Relaxed structures: VRuSi

In VRuSi, every V atom was replaced by Ge, Mo or Hf. Each began in the structure of VRuSi, and the atoms and the lattice relaxed within its symmetry.

HfRuSi (F-43m), held on the lattice of VRuSi, relaxed in PBEsol (VASP):
{"group": "F-43m", "cell": {"a": 5.659}, "sites": [["Hf", "4d", 0.25, 0.25, 0.75], ["Ru", "4a", 0, 0, 0], ["Si", "4c", 0.25, 0.25, 0.25]]}
